Computed properties of Ba5CaMg4 (P4/mmm)

The starting structure is a calculated one from the Alexandria database (agm003649233).

Our DFT code relaxed the cell in r2SCAN, with our DFT code's soft PAW datasets, plane waves to 500 eV, Gaussian smearing of 0.1 eV. That geometry also served for the hybrid HSE06 (our DFT code). A copy was also relaxed with PBEsol (our DFT code) and the machine-learned potential MACE-MPA-0.

Computing times, on virtual CPUs of a shared AMD EPYC server
Method | k-points | One run
r2SCAN (our DFT code) | 7×7×2 | 68 s on 1 CPU
r2SCAN (VASP) | 7×7×2 | not given
PBEsol (our DFT code) | 7×7×2 | 44 s on 1 CPU
MS0 (VASP) | 7×7×2 | not given
r2SCAN+SOC (our DFT code) | 7×7×2 | 1.7 min on 4 CPUs
HSE06 (our DFT code) | 7×7×2 | 1.8 min on 6 CPUs
MACE-MPA-0 | n/a | under 1 s on 1 CPU
One run is the wall time to compute the 10-atom cell from scratch, at fixed geometry with those k-points, plus any analysis of its bands, orbitals and charges, which differs between methods.

HSE06 tends to make a metal's bands too wide and its moments too large, so a GGA is often nearer to measurement. The density of states is a broadened average over interpolated bands, and can be 20% or more from the value at the Fermi level itself.

data_Ba5CaMg4
_symmetry_space_group_name_H-M 'P4/mmm'
_symmetry_Int_Tables_number 123
_cell_length_a 4.396
_cell_length_b 4.396
_cell_length_c 23.054
_cell_angle_alpha 90
_cell_angle_beta 90
_cell_angle_gamma 90
loop_
_atom_site_label
_atom_site_fract_x
_atom_site_fract_y
_atom_site_fract_z
Mg1 0.5 0.5 0.0936
Mg2 0.5 0.5 0.2831
Ca1 0.5 0.5 0.5
Ba1 0 0 0
Ba2 0 0 0.1885
Ba3 0 0 0.3747

At 0 K, PBEsol finds no imaginary vibration at the zone centre.

Property | r2SCAN | HSE06 | PBEsol | MACE-MPA-0
Formation energy (eV/atom) | −0.034 | n/a | −0.049 | −0.035
Volume per atom (Å³) | 44.55 | n/a | 41.39 | 42.88
Bulk modulus (GPa) | n/a | n/a | 16 | 17
Density of states at E_F (states/eV per atom) | 1.04 | 0.90 | 1.06 | n/a
Shear modulus (GPa) | n/a | n/a | 11 | 12
Debye temperature from elasticity (K) | n/a | n/a | 174 | 180
Highest phonon at Γ (cm⁻¹) | n/a | n/a | 160 | 149

It has no band gap in r2SCAN. It has none in HSE06 either.